Relaxed structures: NbCoNiAl

One point defect at a time was put into NbCoNiAl: Ni vacancy; Al-on-Ni antisite; Nb vacancy. The perfect cell has 32 atoms. Its lattice was held, and the atoms relaxed.

A neutral Ni vacancy in NbCoNiAl (F-43m), 32-atom cell, spin-polarized, relaxed in PBEsol:
{"group": "F-43m", "cell": {"a": 11.813}, "sites": [["Al", "16e", 0.1256, 0.1256, 0.8744], ["Al", "16e", 0.1266, 0.1266, 0.3734], ["Co", "4c", 0.25, 0.25, 0.25], ["Co", "4d", 0.25, 0.25, 0.75], ["Co", "24f", 0, 0, 0.252], ["Nb", "16e", 0.1182, 0.1182, 0.1182], ["Nb", "16e", 0.1258, 0.1258, 0.6258], ["Ni", "4b", 0, 0, 0.5], ["Ni", "24g", 0.0053, 0.25, 0.25]]}

A neutral Ni vacancy in NbCoNiAl (F-43m), 32-atom cell, spin-polarized, relaxed in r2SCAN (doubtful):
{"group": "F-43m", "cell": {"a": 11.925}, "sites": [["Al", "16e", 0.1258, 0.1258, 0.8742], ["Al", "16e", 0.1275, 0.1275, 0.3725], ["Co", "4c", 0.25, 0.25, 0.25], ["Co", "4d", 0.25, 0.25, 0.75], ["Co", "24f", 0, 0, 0.2536], ["Nb", "16e", 0.1156, 0.1156, 0.1156], ["Nb", "16e", 0.1252, 0.1252, 0.6252], ["Ni", "4b", 0, 0, 0.5], ["Ni", "24g", 0.0028, 0.25, 0.25]]}

A neutral Al-on-Ni antisite in NbCoNiAl (F-43m), 32-atom cell, spin-polarized, relaxed in PBEsol:
{"group": "F-43m", "cell": {"a": 11.813}, "sites": [["Al", "4a", 0, 0, 0], ["Al", "16e", 0.1242, 0.1242, 0.3758], ["Al", "16e", 0.1282, 0.1282, 0.8718], ["Co", "4c", 0.25, 0.25, 0.25], ["Co", "4d", 0.25, 0.25, 0.75], ["Co", "24f", 0, 0, 0.2438], ["Nb", "16e", 0.1239, 0.1239, 0.6239], ["Nb", "16e", 0.1289, 0.1289, 0.1289], ["Ni", "4b", 0, 0, 0.5], ["Ni", "24g", 0.0059, 0.25, 0.75]]}

A neutral Al-on-Ni antisite in NbCoNiAl (F-43m), 32-atom cell, spin-polarized, relaxed in r2SCAN (doubtful):
{"group": "F-43m", "cell": {"a": 11.925}, "sites": [["Al", "4a", 0, 0, 0], ["Al", "16e", 0.1245, 0.1245, 0.3755], ["Al", "16e", 0.1279, 0.1279, 0.8721], ["Co", "4c", 0.25, 0.25, 0.25], ["Co", "4d", 0.25, 0.25, 0.75], ["Co", "24f", 0, 0, 0.2461], ["Nb", "16e", 0.1244, 0.1244, 0.6244], ["Nb", "16e", 0.1296, 0.1296, 0.1296], ["Ni", "4b", 0, 0, 0.5], ["Ni", "24g", 0.0066, 0.25, 0.75]]}

A neutral Nb vacancy in NbCoNiAl (F-43m), 32-atom cell, spin-polarized, relaxed in PBEsol:
{"group": "F-43m", "cell": {"a": 11.813}, "sites": [["Al", "4c", 0.25, 0.25, 0.25], ["Al", "4d", 0.25, 0.25, 0.75], ["Al", "24f", 0, 0, 0.2505], ["Co", "16e", 0.124, 0.124, 0.624], ["Co", "16e", 0.1305, 0.1305, 0.1305], ["Nb", "4b", 0, 0, 0.5], ["Nb", "24g", 0.0117, 0.25, 0.75], ["Ni", "16e", 0.0777, 0.0777, 0.9223], ["Ni", "16e", 0.125, 0.125, 0.375]]}

A neutral Nb vacancy in NbCoNiAl (F-43m), 32-atom cell, spin-polarized, relaxed in r2SCAN (doubtful):
{"group": "F-43m", "cell": {"a": 11.925}, "sites": [["Al", "4c", 0.25, 0.25, 0.25], ["Al", "4d", 0.25, 0.25, 0.75], ["Al", "24f", 0, 0, 0.2517], ["Co", "16e", 0.1227, 0.1227, 0.6227], ["Co", "16e", 0.1294, 0.1294, 0.1294], ["Nb", "4b", 0, 0, 0.5], ["Nb", "24g", 0.013, 0.25, 0.75], ["Ni", "16e", 0.0739, 0.0739, 0.9261], ["Ni", "16e", 0.127, 0.127, 0.373]]}
